Relaxed structures: NiCuAl2

In NiCuAl2, every Ni atom was replaced by Co, Rh or Pt. Each began in the structure of NiCuAl2, and the atoms and the lattice relaxed within its symmetry.

NiCuAl2 (P2/m), relaxed in PBE (CP2K):
{"group": "P2/m", "cell": {"a": 4.344, "b": 2.741, "c": 4.743, "beta": 111.66}, "sites": [["Al", "1a", 0, 0, 0], ["Al", "1f", 0, 0.5, 0.5], ["Cu", "1g", 0.5, 0, 0.5], ["Ni", "1e", 0.5, 0.5, 0]]}

CoCuAl2 (P2/m), relaxed in PBE (CP2K):
{"group": "P2/m", "cell": {"a": 4.261, "b": 2.767, "c": 4.677, "beta": 110.93}, "sites": [["Al", "1a", 0, 0, 0], ["Al", "1f", 0, 0.5, 0.5], ["Co", "1e", 0.5, 0.5, 0], ["Cu", "1g", 0.5, 0, 0.5]]}

RhCuAl2 (P2/m), relaxed in PBE (CP2K):
{"group": "P2/m", "cell": {"a": 4.318, "b": 2.903, "c": 4.762, "beta": 110.35}, "sites": [["Al", "1a", 0, 0, 0], ["Al", "1f", 0, 0.5, 0.5], ["Cu", "1g", 0.5, 0, 0.5], ["Rh", "1e", 0.5, 0.5, 0]]}

RhCuAl2 (P2/m), held on the lattice of NiCuAl2, relaxed in PBEsol (VASP):
{"group": "P2/m", "cell": {"a": 4.289, "b": 2.71, "c": 4.69, "beta": 111.71}, "sites": [["Al", "1a", 0, 0, 0], ["Al", "1f", 0, 0.5, 0.5], ["Cu", "1g", 0.5, 0, 0.5], ["Rh", "1e", 0.5, 0.5, 0]]}

RhCuAl2 (P2/m), held on the lattice of NiCuAl2, relaxed in PBE (CP2K):
{"group": "P2/m", "cell": {"a": 4.345, "b": 2.74, "c": 4.744, "beta": 111.69}, "sites": [["Al", "1a", 0, 0, 0], ["Al", "1f", 0, 0.5, 0.5], ["Cu", "1g", 0.5, 0, 0.5], ["Rh", "1e", 0.5, 0.5, 0]]}
